Relaxed structures: Sr4BiSb

Films of Sr4BiSb with (100) faces were cut to different thicknesses. Each has the bulk's composition, and bare surfaces. The in-plane lattice was held at the bulk's, and all atoms relaxed.

The (100) surface of Sr4BiSb (I4mm), 5.0 Å film, relaxed in PBEsol (GPAW):
12
Lattice="17.7871 0 0 0 4.9931 0 0 0 15.5038" pbc="T T F"
Sr 0.016 0 5.536
Sr 14.324 2.497 6.385
Sr 3.526 2.497 6.495
Sr 8.83 0 6.858
Bi 11.117 2.497 7.358
Sb 6.654 2.497 7.498
Sb 15.548 0 8.006
Bi 2.224 0 8.145
Sr 17.724 2.497 8.646
Sr 12.419 0 9.009
Sr 5.43 0 9.119
Sr 8.91 2.497 9.967

The (100) surface of Sr4BiSb (I4mm), 7.5 Å film, relaxed in PBEsol (GPAW):
18
Lattice="17.7871 0 0 0 4.9931 0 0 0 18.0076" pbc="T T F"
Sr 8.825 0 5.847
Sr 17.783 0 6.079
Bi 11.149 2.497 6.609
Sb 6.642 2.497 6.69
Sr 3.439 2.497 6.755
Sr 14.399 2.497 6.815
Bi 2.378 0 9.004
Sr 5.924 0 9.004
Sr 11.887 0 9.004
Sb 15.434 0 9.004
Sr 8.896 2.497 9.004
Sr 17.773 2.497 9.004
Sr 14.399 2.497 11.192
Sr 3.439 2.497 11.252
Sb 6.642 2.497 11.317
Bi 11.149 2.497 11.399
Sr 17.783 0 11.929
Sr 8.825 0 12.16

The (100) surface of Sr4BiSb (I4mm), 10.0 Å film, relaxed in PBEsol (GPAW):
24
Lattice="17.7871 0 0 0 4.9931 0 0 0 20.5114" pbc="T T F"
Sr 17.766 0 5.823
Sr 8.825 0 6.371
Sr 3.497 2.497 6.69
Sr 14.343 2.497 6.723
Bi 11.144 2.497 6.944
Sb 6.626 2.497 7.048
Bi 2.403 0 8.628
Sb 15.42 0 8.612
Sr 17.776 2.497 8.563
Sr 11.982 0 9.131
Sr 5.84 0 9.18
Sr 8.888 2.497 9.325
Sr 17.781 0 11.186
Sr 14.734 2.497 11.332
Sr 3.089 2.497 11.381
Sr 8.882 0 11.948
Sb 6.527 2.497 11.899
Bi 11.297 2.497 11.884
Sb 15.519 0 13.464
Bi 2.25 0 13.568
Sr 5.449 0 13.788
Sr 12.39 0 13.821
Sr 17.718 2.497 14.141
Sr 8.872 2.497 14.688
